Relaxed structures: Na4TiO4

One point defect at a time was put into Na4TiO4: Na vacancy (site 1 of 4); Na vacancy (site 3 of 4); O interstitial. The perfect cell has 36 atoms. Its lattice was held, and the atoms relaxed.

A neutral Na vacancy (site 1 of 4) in Na4TiO4 (P-1), 36-atom cell, spin-polarized, relaxed in r2SCAN:
35
Lattice="-3.6054 5.3374 -0.0059 2.9805 -0.2519 -8.2002 -7.8489 -5.3288 0.0031" pbc="T T T"
Na -0.751 1.033 -8.173
Na -6.428 1.002 -8
O -4.204 0.626 -7.74
O 1.446 0.678 -7.707
O -4.151 -2.951 -6.725
Na -7.874 -1.702 -6.681
Na -2.213 -1.694 -6.628
O -1.904 2.279 -6.62
Ti -3.407 1.302 -6.255
Ti -5.577 -4.02 -6.22
O -4.429 2.457 -5.293
O -6.64 -2.96 -5.179
O -8.645 -0.072 -5.21
O -2.879 -0.033 -5.109
Na -2.592 3.872 -4.944
Na -4.738 -1.434 -4.845
Na -0.865 1.274 -4.604
Na -1.94 -1.653 -3.639
Na -7.564 -1.401 -3.633
Na -3.914 1.199 -3.36
Na -5.789 -4.136 -3.277
O 0.11 -0.213 -3.107
O -1.736 2.776 -2.987
O -3.961 -2.562 -2.9
O -5.647 -0.258 -2.927
Ti -2.907 3.788 -2.013
Ti -5.029 -1.56 -1.853
O -4.378 2.756 -1.658
Na -6.32 1.446 -1.592
O -6.494 -2.632 -1.472
Na -0.544 1.404 -1.536
O -10.011 -0.837 -0.51
O -4.182 -0.9 -0.387
Na -7.803 -1.23 -0.155
Na -1.97 -1.301 -0.075

A neutral Na vacancy (site 1 of 4) in Na4TiO4 (P-1), 36-atom cell, spin-polarized, relaxed in PBEsol:
35
Lattice="-3.609 5.3446 -0.0079 2.9798 -0.2517 -8.2126 -7.8528 -5.3333 0.0012" pbc="T T T"
Na -0.743 1.034 -8.176
Na -6.459 1.027 -8.028
O -4.222 0.642 -7.748
O 1.449 0.671 -7.72
O -4.173 -2.955 -6.708
Na -7.875 -1.688 -6.701
Na -2.221 -1.716 -6.632
O -1.914 2.287 -6.64
Ti -3.408 1.305 -6.265
Ti -5.582 -4.017 -6.232
O -4.422 2.456 -5.298
O -6.661 -2.968 -5.193
O -8.653 -0.068 -5.216
O -2.873 -0.031 -5.129
Na -2.592 3.883 -4.953
Na -4.733 -1.451 -4.867
Na -0.86 1.275 -4.618
Na -1.933 -1.649 -3.641
Na -7.566 -1.407 -3.634
Na -3.898 1.199 -3.363
Na -5.798 -4.129 -3.289
O 0.102 -0.224 -3.108
O -5.634 -0.252 -2.95
O -1.751 2.772 -2.989
O -3.939 -2.549 -2.895
Ti -2.91 3.791 -2.015
Ti -5.041 -1.562 -1.865
Na -6.324 1.438 -1.593
O -4.378 2.761 -1.648
O -6.499 -2.622 -1.518
Na -0.545 1.409 -1.534
O -10.007 -0.834 -0.525
O -4.221 -0.893 -0.383
Na -1.993 -1.3 -0.08
Na -7.797 -1.247 -0.142

A neutral Na vacancy (site 3 of 4) in Na4TiO4 (P-1), 36-atom cell, spin-polarized, relaxed in r2SCAN:
35
Lattice="-3.6054 5.3374 -0.0059 2.9805 -0.2519 -8.2002 -7.8489 -5.3288 0.0031" pbc="T T T"
Na -0.756 1.061 -8.117
O -3.91 0.51 -7.747
O 1.419 0.577 -7.604
Na -2.253 -1.807 -6.856
O -4.246 -2.881 -6.583
Na -7.895 -1.585 -6.629
O -1.916 2.363 -6.541
Ti -5.615 -4.001 -6.167
Ti -3.345 1.286 -6.218
O -4.564 2.309 -5.295
O -6.722 -2.962 -5.145
O -8.566 0.028 -5.065
O -2.778 -0.038 -5.094
Na -4.722 -1.379 -4.942
Na -2.586 3.919 -4.94
Na -6.604 1.293 -4.717
Na -0.844 1.268 -4.563
Na -1.875 -1.555 -3.606
Na -7.648 -1.5 -3.549
Na -3.737 1.166 -3.275
Na -5.886 -4.125 -3.188
O -5.624 -0.186 -3.141
O 0.113 -0.239 -3.066
O -3.966 -2.597 -3.031
O -1.795 2.676 -2.976
Ti -5.045 -1.515 -2.021
Ti -2.937 3.718 -1.995
O -4.435 2.722 -1.667
O -6.563 -2.428 -1.629
Na -6.333 1.439 -1.607
Na -8.228 -3.955 -1.317
O -4.17 -0.846 -0.577
O -10.051 -0.995 -0.482
Na -1.989 -1.314 -0.085
Na -7.858 -1.187 -0.103

A neutral Na vacancy (site 3 of 4) in Na4TiO4 (P-1), 36-atom cell, spin-polarized, relaxed in PBEsol:
35
Lattice="-3.609 5.3446 -0.0079 2.9798 -0.2517 -8.2126 -7.8528 -5.3333 0.0012" pbc="T T T"
Na -0.758 1.061 -8.129
O -3.925 0.521 -7.748
O 1.42 0.578 -7.612
Na -2.253 -1.828 -6.889
O -4.259 -2.886 -6.598
Na -7.899 -1.582 -6.649
O -1.922 2.367 -6.556
Ti -5.621 -4.002 -6.177
Ti -3.349 1.288 -6.228
O -4.57 2.311 -5.309
O -6.734 -2.968 -5.161
O -8.574 0.034 -5.08
O -2.779 -0.033 -5.102
Na -4.719 -1.379 -4.954
Na -2.591 3.925 -4.952
Na -6.609 1.293 -4.734
Na -0.848 1.267 -4.569
Na -1.879 -1.555 -3.61
Na -7.653 -1.498 -3.553
Na -3.742 1.168 -3.28
Na -5.889 -4.124 -3.197
O -5.629 -0.184 -3.149
O 0.115 -0.241 -3.068
O -3.968 -2.597 -3.035
O -1.794 2.682 -2.973
Ti -5.048 -1.513 -2.03
Ti -2.941 3.723 -2.001
O -4.436 2.728 -1.67
O -6.562 -2.424 -1.633
Na -6.345 1.44 -1.6
Na -8.211 -3.965 -1.297
O -4.173 -0.845 -0.59
O -10.064 -0.986 -0.493
Na -1.996 -1.316 -0.086
Na -7.867 -1.176 -0.104

A neutral O interstitial in Na4TiO4 (P-1), 36-atom cell, relaxed in r2SCAN:
37
Lattice="-3.6054 5.3374 -0.0059 2.9805 -0.2519 -8.2002 -7.8489 -5.3288 0.0031" pbc="T T T"
Na -0.882 1.014 -8.126
Na -6.477 1.052 -8.079
O 1.453 0.658 -7.803
O -4.258 0.614 -7.688
Na -2.172 -1.65 -6.676
O 0.615 0.117 -6.683
O -4.187 -3.054 -6.598
Na -7.926 -1.679 -6.642
O -1.999 2.304 -6.575
Ti -3.471 1.292 -6.199
Ti -5.634 -4.049 -6.079
O -4.596 2.34 -5.205
O -6.622 -2.897 -5.102
O -2.873 -0.048 -5.102
O -8.521 0.008 -5.028
Na -2.622 3.894 -4.954
Na -4.727 -1.443 -4.918
Na -0.82 1.198 -4.76
Na -6.599 1.28 -4.619
Na -1.907 -1.533 -3.555
Na -7.64 -1.529 -3.519
Na -3.776 1.189 -3.266
Na -5.876 -4.166 -3.178
O -5.665 -0.219 -3.083
O 0.074 -0.232 -3.081
O -3.944 -2.622 -2.983
O -1.832 2.72 -2.981
Ti -5.072 -1.567 -1.995
Ti -2.945 3.771 -1.976
O -6.539 -2.589 -1.586
Na -0.57 1.417 -1.609
O -4.421 2.761 -1.6
Na -6.333 1.404 -1.534
O -10.002 -0.858 -0.491
O -4.281 -0.882 -0.536
Na -7.781 -1.3 -0.065
Na -2.12 -1.361 -0.042

A neutral O interstitial in Na4TiO4 (P-1), 36-atom cell, relaxed in PBEsol:
37
Lattice="-3.609 5.3446 -0.0079 2.9798 -0.2517 -8.2126 -7.8528 -5.3333 0.0012" pbc="T T T"
Na -0.885 1.018 -8.142
Na -6.487 1.055 -8.094
O 1.478 0.655 -7.808
O -4.266 0.615 -7.697
Na -7.93 -1.673 -6.662
Na -2.171 -1.651 -6.692
O 0.626 0.125 -6.704
O -4.192 -3.057 -6.609
O -2.008 2.305 -6.589
Ti -3.478 1.293 -6.211
Ti -5.638 -4.052 -6.086
O -4.603 2.34 -5.22
O -6.631 -2.899 -5.114
O -2.878 -0.046 -5.115
O -8.529 0.014 -5.035
Na -2.627 3.898 -4.964
Na -4.733 -1.444 -4.926
Na -0.825 1.203 -4.772
Na -6.604 1.282 -4.631
Na -1.91 -1.531 -3.557
Na -7.646 -1.525 -3.523
Na -3.781 1.194 -3.275
Na -5.882 -4.168 -3.183
O -5.669 -0.22 -3.085
O 0.07 -0.234 -3.083
O -3.946 -2.619 -2.982
O -1.836 2.729 -2.986
Ti -5.075 -1.566 -1.998
Ti -2.949 3.778 -1.982
O -6.54 -2.588 -1.588
Na -0.576 1.42 -1.616
O -4.421 2.765 -1.603
Na -6.347 1.402 -1.534
O -10.008 -0.859 -0.502
O -4.284 -0.88 -0.541
Na -7.788 -1.303 -0.065
Na -2.124 -1.372 -0.048
